WMo2CrN4 (P-6m2)

The starting structure is that of MoN (P6_3/mmc), with 1/4 of the Mo replaced by W and 1/4 of the Mo replaced by Cr in one ordered arrangement.

We optimised the atoms and lattice with plane-wave r2SCAN in our DFT code, keeping the symmetry. We then ran the hybrid HSE06 (our DFT code) on the result. For comparison we relaxed it with PBEsol (our DFT code) and the machine-learned potential PET-OMat-S.

Computing times, on virtual CPUs of a shared AMD EPYC server
Method | k-points | One run
r2SCAN (our DFT code) | 16×16×4 | 57 s on 1 CPU
r2SCAN (VASP) | 16×16×4 | not given
PBEsol (our DFT code) | 16×16×4 | 38 s on 1 CPU
r2SCAN (our DFT code, second run) | 16×16×4 | 40 s on 1 CPU
HSE06 (our DFT code) | 15×15×4 | 66 s on 8 CPUs
HSE03+SOC (our DFT code) | 15×15×4 | 4.8 min on 16 CPUs
PET-OMat-S | n/a | under 1 s on 1 CPU
PBEsol+DMFT (w2dynamics) | 14×14×4 | not given
One run is the wall time to compute the 8-atom cell from scratch, at fixed geometry with those k-points, plus any analysis of its bands, orbitals and charges, which differs between methods. DMFT's k-points and times are for primitive cells, which can have fewer atoms, and one run covers its bands and all the iterations of its loop.

The properties listed below are for a state with no moment on Cr. HSE06 tends to make a metal's bands too wide and its moments too large, so a GGA is often nearer to measurement. The density of states is a broadened average over interpolated bands, and can be 20% or more from the value at the Fermi level itself.

{"space_group": "P-6m2 (No. 187)", "abc_angstrom": [2.807, 2.807, 11.201], "angles": [90, 90, 120], "sites": [["N", "2h", 0.3333, 0.6667, 0.112], ["N", "2i", 0.6667, 0.3333, 0.3796], ["Cr", "1a", 0, 0, 0], ["Mo", "2g", 0, 0, 0.2397], ["W", "1b", 0, 0, 0.5]]}

Property | Method and value
Formation energy (eV/atom) | r2SCAN gives −0.439, PBEsol gives −0.568, PET-OMat-S gives −0.468
Volume per atom (Å³) | r2SCAN gives 9.56, PBEsol gives 9.40, PET-OMat-S gives 9.70
Bulk modulus (GPa) | PBEsol gives 377, PET-OMat-S gives 304
Density of states at E_F (states/eV per atom) | r2SCAN gives 0.48, HSE06 gives 0.38, PBEsol gives 0.50
Shear modulus (GPa) | PBEsol gives 231, PET-OMat-S gives 197
Debye temperature from elasticity (K) | PBEsol gives 728, PET-OMat-S gives 675
Highest phonon at Γ (cm⁻¹) | PBEsol gives 648, PET-OMat-S gives 618

It has no band gap in r2SCAN, and the states at the Fermi level are mainly Cr d and Mo d. It has none in HSE06 or HSE03+SOC either. Dynamical mean-field theory (PBEsol+DMFT in w2dynamics; U = 5.7 eV and J = 0.7 eV on Cr d; U = 3.7 eV and J = 0.53 eV on Mo d; a static U of 6 eV on N p) describes the paramagnet at 600 K. Such results depend on U and J, and some true Mott insulators stay metals. The paramagnet is a Fermi liquid. It has a mass enhancement of 1.4 and no large unscreened d moment.

At 0 K, PBEsol finds no imaginary vibration at the zone centre.